Relaxed structures: WMoIrCu

In WMoIrCu, every Cu atom was replaced by Ag or Pt. Each began in the structure of WMoIrCu, and the atoms and the lattice relaxed within its symmetry.

WMoIrCu (Pmm2), relaxed in rVV10 (VASP):
{"group": "Pmm2", "cell": {"a": 2.769, "b": 4.44, "c": 4.872}, "sites": [["Cu", "1c", 0.5, 0, 0.6667], ["Ir", "1d", 0.5, 0.5, 0.3434], ["Mo", "1b", 0, 0.5, 0.8269], ["W", "1a", 0, 0, 0.163]]}

WMoIrCu (Pmm2), relaxed in PBE (SIESTA):
{"group": "Pmm2", "cell": {"a": 2.742, "b": 4.403, "c": 4.829}, "sites": [["Cu", "1c", 0.5, 0, 0.6668], ["Ir", "1d", 0.5, 0.5, 0.3435], ["Mo", "1b", 0, 0.5, 0.8261], ["W", "1a", 0, 0, 0.1636]]}

WMoIrAg (Pmm2), relaxed in rVV10 (VASP):
{"group": "Pmm2", "cell": {"a": 2.807, "b": 4.553, "c": 5.028}, "sites": [["Ag", "1c", 0.5, 0, 0.6616], ["Ir", "1d", 0.5, 0.5, 0.3342], ["Mo", "1b", 0, 0.5, 0.8409], ["W", "1a", 0, 0, 0.1634]]}

WMoIrAg (Pmm2), relaxed in r2SCAN (our DFT code):
{"group": "Pmm2", "cell": {"a": 2.763, "b": 4.477, "c": 4.958}, "sites": [["Ag", "1c", 0.5, 0, 0.6606], ["Ir", "1d", 0.5, 0.5, 0.3348], ["Mo", "1b", 0, 0.5, 0.8413], ["W", "1a", 0, 0, 0.1632]]}

WMoIrAg (Pmm2), relaxed in PBE (SIESTA):
{"group": "Pmm2", "cell": {"a": 2.781, "b": 4.515, "c": 4.987}, "sites": [["Ag", "1c", 0.5, 0, 0.6617], ["Ir", "1d", 0.5, 0.5, 0.3333], ["Mo", "1b", 0, 0.5, 0.8413], ["W", "1a", 0, 0, 0.1637]]}

WMoIrPt (Pmm2), relaxed in rVV10 (VASP):
{"group": "Pmm2", "cell": {"a": 2.798, "b": 4.525, "c": 4.966}, "sites": [["Ir", "1d", 0.5, 0.5, 0.3298], ["Mo", "1b", 0, 0.5, 0.8316], ["Pt", "1c", 0.5, 0, 0.6713], ["W", "1a", 0, 0, 0.1673]]}

WMoIrPt (Pmm2), relaxed in r2SCAN (our DFT code):
{"group": "Pmm2", "cell": {"a": 2.749, "b": 4.451, "c": 4.893}, "sites": [["Ir", "1d", 0.5, 0.5, 0.3303], ["Mo", "1b", 0, 0.5, 0.8317], ["Pt", "1c", 0.5, 0, 0.6707], ["W", "1a", 0, 0, 0.1672]]}

WMoIrPt (Pmm2), relaxed in PBE (SIESTA):
{"group": "Pmm2", "cell": {"a": 2.77, "b": 4.482, "c": 4.912}, "sites": [["Ir", "1d", 0.5, 0.5, 0.33], ["Mo", "1b", 0, 0.5, 0.8309], ["Pt", "1c", 0.5, 0, 0.6712], ["W", "1a", 0, 0, 0.168]]}

WMoIrPt (Pmm2), held on the lattice of WMoIrCu, relaxed in PBEsol (our DFT code):
{"group": "Pmm2", "cell": {"a": 2.713, "b": 4.355, "c": 4.772}, "sites": [["Ir", "1d", 0.5, 0.5, 0.3309], ["Mo", "1b", 0, 0.5, 0.8311], ["Pt", "1c", 0.5, 0, 0.6705], ["W", "1a", 0, 0, 0.1675]]}

WMoIrPt (Pmm2), held on the lattice of WMoIrCu, relaxed in rVV10 (VASP):
{"group": "Pmm2", "cell": {"a": 2.769, "b": 4.44, "c": 4.873}, "sites": [["Ir", "1d", 0.5, 0.5, 0.3302], ["Mo", "1b", 0, 0.5, 0.8313], ["Pt", "1c", 0.5, 0, 0.671], ["W", "1a", 0, 0, 0.1674]]}

WMoIrPt (Pmm2), held on the lattice of WMoIrCu, relaxed in r2SCAN (our DFT code):
{"group": "Pmm2", "cell": {"a": 2.725, "b": 4.367, "c": 4.803}, "sites": [["Ir", "1d", 0.5, 0.5, 0.3306], ["Mo", "1b", 0, 0.5, 0.8316], ["Pt", "1c", 0.5, 0, 0.6705], ["W", "1a", 0, 0, 0.1672]]}

WMoIrPt (Pmm2), held on the lattice of WMoIrCu, relaxed in PBE (SIESTA):
{"group": "Pmm2", "cell": {"a": 2.742, "b": 4.403, "c": 4.829}, "sites": [["Ir", "1d", 0.5, 0.5, 0.3306], ["Mo", "1b", 0, 0.5, 0.8308], ["Pt", "1c", 0.5, 0, 0.671], ["W", "1a", 0, 0, 0.1677]]}
